Relaxed structures: Sr2CuO4

In Sr2CuO4, every Sr atom was replaced by Ca, In or Pb. Each began in the structure of Sr2CuO4, and the atoms and the lattice relaxed within its symmetry.

Sr2CuO4 (I4/mmm), relaxed in r2SCAN (our DFT code):
{"group": "I4/mmm", "cell": {"a": 3.851, "c": 12.248}, "sites": [["Cu", "2a", 0, 0, 0], ["O", "4c", 0, 0.5, 0], ["O", "4e", 0, 0, 0.156], ["Sr", "4e", 0, 0, 0.3593]]}

Sr2CuO4 (I4/mmm), relaxed in optB86b-vdW (VASP):
{"group": "I4/mmm", "cell": {"a": 3.867, "c": 12.296}, "sites": [["Cu", "2a", 0, 0, 0], ["O", "4c", 0, 0.5, 0], ["O", "4e", 0, 0, 0.1577], ["Sr", "4e", 0, 0, 0.3594]]}

Sr2CuO4 (I4/mmm), relaxed in TM (VASP):
{"group": "I4/mmm", "cell": {"a": 3.863, "c": 12.301}, "sites": [["Cu", "2a", 0, 0, 0], ["O", "4c", 0, 0.5, 0], ["O", "4e", 0, 0, 0.1572], ["Sr", "4e", 0, 0, 0.3595]]}

Sr2CuO4 (I4/mmm), relaxed in HSE06 (our DFT code):
{"group": "I4/mmm", "cell": {"a": 3.862, "c": 12.171}, "sites": [["Cu", "2a", 0, 0, 0], ["O", "4c", 0, 0.5, 0], ["O", "4e", 0, 0, 0.1549], ["Sr", "4e", 0, 0, 0.3595]]}

Ca2CuO4 (I4/mmm), unstable to distortion according to a learned potential, relaxed in PBEsol (our DFT code):
{"group": "I4/mmm", "cell": {"a": 3.742, "c": 11.492}, "sites": [["Ca", "4e", 0, 0, 0.3596], ["Cu", "2a", 0, 0, 0], ["O", "4c", 0, 0.5, 0], ["O", "4e", 0, 0, 0.1642]]}

Ca2CuO4 (I4/mmm), unstable to distortion according to a learned potential, relaxed in optB86b-vdW (VASP):
{"group": "I4/mmm", "cell": {"a": 3.761, "c": 11.59}, "sites": [["Ca", "4e", 0, 0, 0.36], ["Cu", "2a", 0, 0, 0], ["O", "4c", 0, 0.5, 0], ["O", "4e", 0, 0, 0.1651]]}

Ca2CuO4 (I4/mmm), unstable to distortion according to a learned potential, relaxed in TM (VASP):
{"group": "I4/mmm", "cell": {"a": 3.758, "c": 11.662}, "sites": [["Ca", "4e", 0, 0, 0.3598], ["Cu", "2a", 0, 0, 0], ["O", "4c", 0, 0.5, 0], ["O", "4e", 0, 0, 0.1639]]}

Ca2CuO4 (I4/mmm), unstable to distortion according to a learned potential, relaxed in HSE06 (our DFT code):
{"group": "I4/mmm", "cell": {"a": 3.755, "c": 11.525}, "sites": [["Ca", "4e", 0, 0, 0.3594], ["Cu", "2a", 0, 0, 0], ["O", "4c", 0, 0.5, 0], ["O", "4e", 0, 0, 0.162]]}

In2CuO4 (I4/mmm), unstable to distortion according to a learned potential, relaxed in r2SCAN (our DFT code):
{"group": "I4/mmm", "cell": {"a": 3.698, "c": 11.714}, "sites": [["Cu", "2a", 0, 0, 0], ["In", "4e", 0, 0, 0.3597], ["O", "4c", 0, 0.5, 0], ["O", "4e", 0, 0, 0.1858]]}

In2CuO4 (I4/mmm), unstable to distortion according to a learned potential, relaxed in PBEsol (our DFT code):
{"group": "I4/mmm", "cell": {"a": 3.703, "c": 11.665}, "sites": [["Cu", "2a", 0, 0, 0], ["In", "4e", 0, 0, 0.3595], ["O", "4c", 0, 0.5, 0], ["O", "4e", 0, 0, 0.1841]]}

In2CuO4 (I4/mmm), unstable to distortion according to a learned potential, relaxed in optB86b-vdW (VASP):
{"group": "I4/mmm", "cell": {"a": 3.728, "c": 11.77}, "sites": [["Cu", "2a", 0, 0, 0], ["In", "4e", 0, 0, 0.3594], ["O", "4c", 0, 0.5, 0], ["O", "4e", 0, 0, 0.1841]]}

In2CuO4 (I4/mmm), unstable to distortion according to a learned potential, relaxed in TM (VASP):
{"group": "I4/mmm", "cell": {"a": 3.716, "c": 11.728}, "sites": [["Cu", "2a", 0, 0, 0], ["In", "4e", 0, 0, 0.36], ["O", "4c", 0, 0.5, 0], ["O", "4e", 0, 0, 0.1842]]}

In2CuO4 (I4/mmm), unstable to distortion according to a learned potential, relaxed in HSE06 (our DFT code):
{"group": "I4/mmm", "cell": {"a": 3.685, "c": 11.757}, "sites": [["Cu", "2a", 0, 0, 0], ["In", "4e", 0, 0, 0.3598], ["O", "4c", 0, 0.5, 0], ["O", "4e", 0, 0, 0.1885]]}

Pb2CuO4 (I4/mmm), unstable to distortion according to a learned potential, relaxed in PBEsol (our DFT code) (doubtful: two programs disagree under PBEsol):
{"group": "I4/mmm", "cell": {"a": 3.842, "c": 12.17}, "sites": [["Cu", "2a", 0, 0, 0], ["O", "4c", 0, 0.5, 0], ["O", "4e", 0, 0, 0.1622], ["Pb", "4e", 0, 0, 0.3573]]}

Pb2CuO4 (I4/mmm), unstable to distortion according to a learned potential, relaxed in optB86b-vdW (VASP):
{"group": "I4/mmm", "cell": {"a": 3.85, "c": 12.266}, "sites": [["Cu", "2a", 0, 0, 0], ["O", "4c", 0, 0.5, 0], ["O", "4e", 0, 0, 0.1631], ["Pb", "4e", 0, 0, 0.3577]]}

Pb2CuO4 (I4/mmm), unstable to distortion according to a learned potential, relaxed in TM (VASP):
{"group": "I4/mmm", "cell": {"a": 3.861, "c": 12.265}, "sites": [["Cu", "2a", 0, 0, 0], ["O", "4c", 0, 0.5, 0], ["O", "4e", 0, 0, 0.162], ["Pb", "4e", 0, 0, 0.3573]]}

Pb2CuO4 (I4/mmm), unstable to distortion according to a learned potential, relaxed in HSE06 (our DFT code):
{"group": "I4/mmm", "cell": {"a": 3.872, "c": 12.202}, "sites": [["Cu", "2a", 0, 0, 0], ["O", "4c", 0, 0.5, 0], ["O", "4e", 0, 0, 0.1572], ["Pb", "4e", 0, 0, 0.3574]]}

Ca2CuO4 (I4/mmm), held on the lattice of Sr2CuO4, relaxed in r2SCAN (our DFT code):
{"group": "I4/mmm", "cell": {"a": 3.851, "c": 12.25}, "sites": [["Ca", "4e", 0, 0, 0.3628], ["Cu", "2a", 0, 0, 0], ["O", "4c", 0, 0.5, 0], ["O", "4e", 0, 0, 0.1588]]}

Ca2CuO4 (I4/mmm), held on the lattice of Sr2CuO4, relaxed in PBEsol (our DFT code):
{"group": "I4/mmm", "cell": {"a": 3.839, "c": 12.149}, "sites": [["Ca", "4e", 0, 0, 0.3623], ["Cu", "2a", 0, 0, 0], ["O", "4c", 0, 0.5, 0], ["O", "4e", 0, 0, 0.1601]]}

Ca2CuO4 (I4/mmm), held on the lattice of Sr2CuO4, relaxed in optB86b-vdW (VASP):
{"group": "I4/mmm", "cell": {"a": 3.867, "c": 12.297}, "sites": [["Ca", "4e", 0, 0, 0.3627], ["Cu", "2a", 0, 0, 0], ["O", "4c", 0, 0.5, 0], ["O", "4e", 0, 0, 0.1611]]}

Ca2CuO4 (I4/mmm), held on the lattice of Sr2CuO4, relaxed in TM (VASP):
{"group": "I4/mmm", "cell": {"a": 3.863, "c": 12.301}, "sites": [["Ca", "4e", 0, 0, 0.3629], ["Cu", "2a", 0, 0, 0], ["O", "4c", 0, 0.5, 0], ["O", "4e", 0, 0, 0.1601]]}

Ca2CuO4 (I4/mmm), held on the lattice of Sr2CuO4, relaxed in HSE06 (our DFT code):
{"group": "I4/mmm", "cell": {"a": 3.862, "c": 12.174}, "sites": [["Ca", "4e", 0, 0, 0.3629], ["Cu", "2a", 0, 0, 0], ["O", "4c", 0, 0.5, 0], ["O", "4e", 0, 0, 0.1573]]}
